Relaxed structures: Au4In3Sb

In Au4In3Sb, every Au atom was replaced by Cu, Pd or Ag. Each began in the structure of Au4In3Sb, and the atoms and the lattice relaxed within its symmetry.

Au4In3Sb (Cmmm), relaxed in PBEsol (VASP):
{"group": "Cmmm", "cell": {"a": 7.356, "b": 11.304, "c": 4.265}, "sites": [["Au", "4g", 0.2485, 0.5, 0], ["Au", "4j", 0, 0.2499, 0.5], ["In", "2c", 0, 0.5, 0.5], ["In", "4e", 0.25, 0.25, 0], ["Sb", "2d", 0, 0, 0.5]]}

Cu4In3Sb (Cmmm), unstable to distortion according to a learned potential, relaxed in PBEsol (VASP):
{"group": "Cmmm", "cell": {"a": 6.359, "b": 11.01, "c": 4.283}, "sites": [["Cu", "4g", 0.2428, 0.5, 0], ["Cu", "4j", 0, 0.243, 0.5], ["In", "2c", 0, 0.5, 0.5], ["In", "4e", 0.25, 0.25, 0], ["Sb", "2d", 0, 0, 0.5]]}

Pd4In3Sb (Cmmm), unstable to distortion according to a learned potential, relaxed in PBEsol (VASP):
{"group": "Cmmm", "cell": {"a": 6.036, "b": 11.187, "c": 4.544}, "sites": [["In", "2c", 0, 0.5, 0.5], ["In", "4e", 0.25, 0.25, 0], ["Pd", "4g", 0.2485, 0, 0], ["Pd", "4j", 0, 0.2457, 0.5], ["Sb", "2d", 0, 0, 0.5]]}

Ag4In3Sb (Cmmm), unstable to distortion according to a learned potential, relaxed in PBEsol (VASP):
{"group": "Cmmm", "cell": {"a": 6.44, "b": 11.74, "c": 4.676}, "sites": [["Ag", "4g", 0.2365, 0.5, 0], ["Ag", "4j", 0, 0.2456, 0.5], ["In", "2c", 0, 0.5, 0.5], ["In", "4e", 0.25, 0.25, 0], ["Sb", "2d", 0, 0, 0.5]]}

Pd4In3Sb (Cmmm), held on the lattice of Au4In3Sb, relaxed in r2SCAN (VASP):
{"group": "Cmmm", "cell": {"a": 7.721, "b": 11.371, "c": 4.174}, "sites": [["In", "2c", 0, 0.5, 0.5], ["In", "4e", 0.25, 0.25, 0], ["Pd", "4g", 0.2499, 0, 0], ["Pd", "4j", 0, 0.2457, 0.5], ["Sb", "2d", 0, 0, 0.5]]}

Pd4In3Sb (Cmmm), held on the lattice of Au4In3Sb, relaxed in PBEsol (VASP):
{"group": "Cmmm", "cell": {"a": 7.357, "b": 11.306, "c": 4.265}, "sites": [["In", "2c", 0, 0.5, 0.5], ["In", "4e", 0.25, 0.25, 0], ["Pd", "4g", 0.2477, 0.5, 0], ["Pd", "4j", 0, 0.2444, 0.5], ["Sb", "2d", 0, 0, 0.5]]}
